Relaxed structures: RhTeBr

In RhTeBr, every Rh atom was replaced by Cr, Fe, Ni or Ir. Each began in the structure of RhTeBr, and the atoms and the lattice relaxed within its symmetry.

RhTeBr (R3m), relaxed in LDA (VASP):
{"group": "R3m", "cell": {"a": 3.706, "c": 18.072}, "sites": [["Br", "3a", 0, 0, 0.2515], ["Rh", "3a", 0, 0, 0.0009], ["Te", "3a", 0, 0, 0.7441]]}

CrTeBr (R3m), spin-polarized, relaxed in r2SCAN+rVV10 (VASP):
{"group": "R3m", "cell": {"a": 3.772, "c": 19.556}, "sites": [["Br", "3a", 0, 0, 0.746], ["Cr", "3a", 0, 0, 0.0019], ["Te", "3a", 0, 0, 0.2555]]}

FeTeBr (R3m), spin-polarized, not the ground state, relaxed in r2SCAN+rVV10 (VASP) (doubtful):
{"group": "R3m", "cell": {"a": 3.609, "c": 20.387}, "sites": [["Br", "3a", 0, 0, 0.7469], ["Fe", "3a", 0, 0, 0.0041], ["Te", "3a", 0, 0, 0.2524]]}

NiTeBr (R3m), relaxed in r2SCAN+rVV10 (VASP):
{"group": "R3m", "cell": {"a": 3.576, "c": 18.505}, "sites": [["Br", "3a", 0, 0, 0.2531], ["Ni", "3a", 0, 0, 0.9979], ["Te", "3a", 0, 0, 0.7456]]}

IrTeBr (R3m), relaxed in LDA (VASP):
{"group": "R3m", "cell": {"a": 3.778, "c": 17.947}, "sites": [["Br", "3a", 0, 0, 0.2525], ["Ir", "3a", 0, 0, 0.0012], ["Te", "3a", 0, 0, 0.7429]]}

IrTeBr (R3m), relaxed in r2SCAN+rVV10 (VASP):
{"group": "R3m", "cell": {"a": 3.788, "c": 18.732}, "sites": [["Br", "3a", 0, 0, 0.7474], ["Ir", "3a", 0, 0, 0.9977], ["Te", "3a", 0, 0, 0.2583]]}

NiTeBr (R3m), held on the lattice of RhTeBr, spin-polarized, relaxed in rVV10 (our DFT code):
{"group": "R3m", "cell": {"a": 3.811, "c": 18.611}, "sites": [["Br", "3a", 0, 0, 0.7459], ["Ni", "3a", 0, 0, 0.0008], ["Te", "3a", 0, 0, 0.2567]]}

NiTeBr (R3m), held on the lattice of RhTeBr, spin-polarized, relaxed in r2SCAN+rVV10 (VASP):
{"group": "R3m", "cell": {"a": 3.731, "c": 18.875}, "sites": [["Br", "3a", 0, 0, 0.7442], ["Ni", "3a", 0, 0, 0.0018], ["Te", "3a", 0, 0, 0.2573]]}
